Crystal record: TaPt2S2Se4 (P3m1)

The starting structure is that of PtSe2 (P-3m1), with 1/3 of the Pt replaced by Ta and 1/3 of the Se replaced by S in one ordered arrangement.

We optimised the atoms and lattice with plane-wave r2SCAN+D3(BJ) in VASP, keeping the symmetry. We then ran the hybrid HSE06+D3(BJ) (VASP) on the result. For comparison we relaxed it with rev-vdW-DF2 (VASP).

Computing times, on virtual CPUs of a shared Intel Xeon server
Method | k-points | One run
r2SCAN+D3(BJ) (VASP) | 10×10×2 | not given
r2SCAN+D3(BJ) (GPAW) | 10×10×2 | 4.4 min on 2 CPUs
rev-vdW-DF2 (VASP) | 10×10×2 | not given
MS-B86bl (VASP) | 10×10×2 | not given
r2SCAN+rVV10 (VASP) | 10×10×2 | not given
HSE06+D3(BJ) (VASP) | 10×10×2 | not given
One run is the wall time to compute the 9-atom cell from scratch, at fixed geometry with those k-points, plus any analysis of its bands, orbitals and charges, which differs between methods. HSE06+D3(BJ) (VASP) takes its exact exchange from every second k-point along each axis.

The formation energy's elemental references include the S8 molecule. HSE06+D3(BJ) tends to make a metal's bands too wide and its moments too large, so a GGA is often nearer to measurement. The density of states is a broadened average over interpolated bands, and can be 20% or more from the value at the Fermi level itself. The k-mesh alone can make changes of about 3% in the density of states, so its trend here is hardly resolved.

Method | Formation energy (eV/atom) | Volume per atom (Å³) | Density of states at E_F (states/eV per atom)
r2SCAN+D3(BJ) | −0.629 | 21.22 | 0.26
HSE06+D3(BJ) | n/a | n/a | 0.19
rev-vdW-DF2 | −0.549 | 21.13 | 0.29

It has no band gap in r2SCAN+D3(BJ), and the states at the Fermi level are mainly Ta d. It has none in HSE06+D3(BJ) either.

The crystal is trigonal (P3m1). Its primitive cell in POSCAR format:
TaPt2S2Se4
1.0
1.7953 3.1096 0
1.7953 -3.1096 0
0 0 -17.1054
S Se Ta Pt
2 4 1 2
Direct
0.6667 0.3333 0.2396
0.3333 0.6667 0.077
0.6667 0.3333 0.5914
0.3333 0.6667 0.4152
0.6667 0.3333 0.9262
0.3333 0.6667 0.7521
0 0 0.3213
0 0 0.0054
0 0 0.6719